Trigonal Sc2Te from first principles

Sc2Te was built from Sc2Se (P-3m1) by replacing Se by Te.

Our DFT code relaxed the cell in r2SCAN, with our DFT code's soft PAW datasets, plane waves to 500 eV, Gaussian smearing of 0.1 eV. A copy was also relaxed with PBEsol (our DFT code).

Computing times, on virtual CPUs of a shared AMD EPYC server
Method | k-points | One run
r2SCAN (our DFT code) | 13×13×7 | 36 s on 1 CPU
PBEsol (our DFT code) | 13×13×7 | 25 s on 1 CPU
revTPSS (VASP) | 13×13×7 | not given
MS-PBEl (VASP) | 13×13×7 | not given
HSE06 (our DFT code) | 11×11×6 | 35 s on 4 CPUs
One run is the wall time to compute the 3-atom cell from scratch, at fixed geometry with those k-points, plus any analysis of its bands, orbitals and charges, which differs between methods.

The plasma energy is the unscreened one, from the bands' slopes on the Fermi surface, which was sampled on a fine grid of its own, and not on the k-mesh. It is not the plasmon's energy, which is shifted by transitions between bands. Among metals that have been measured, Drude fits to optical data mostly come within 10% of such values for simple and noble metals. They are up to about 40% lower for transition metals and their compounds, and lower still for strongly correlated ones. The mean over directions is a root mean square. The product ρλ of resistivity and mean free path follows from the Fermi surface alone, which was sampled on a fine grid of its own, and not on the k-mesh. It assumes one mean free path λ for all electrons, and gives neither ρ nor λ by itself. The smaller it is, the less resistivity a thin film's or wire's surfaces add. As a guide to real films it is rough: among metals that have been measured, fits to resistivity against thickness match it for some, and are larger for most, at times tenfold. The mean over directions is a harmonic one.

{"space_group": "P-3m1 (No. 164)", "abc_angstrom": [3.814, 3.814, 6.322], "angles": [90, 90, 120], "sites": [["Sc", "2d", 0.3333, 0.6667, 0.3002], ["Te", "1a", 0, 0, 0]]}

Formation energy (eV/atom): r2SCAN gives −0.717, PBEsol gives −0.629
Volume per atom (Å³): r2SCAN gives 26.55, PBEsol gives 25.34
Drude plasma energy (mean over directions), in eV: r2SCAN gives 2.54, PBEsol gives 1.99
Resistivity times mean free path, ρλ (mean over directions), in 10⁻¹⁶ Ω m²: r2SCAN gives 16.6, PBEsol gives 22.4

It has no band gap in r2SCAN, and the states at the Fermi level are mainly Sc d. It has none in HSE06 either.

At 0 K, PBEsol finds an imaginary vibration in a supercell of 96 atoms, which may only come from too few k-points, though PBEsol in the program VASP finds no imaginary vibration at the zone centre.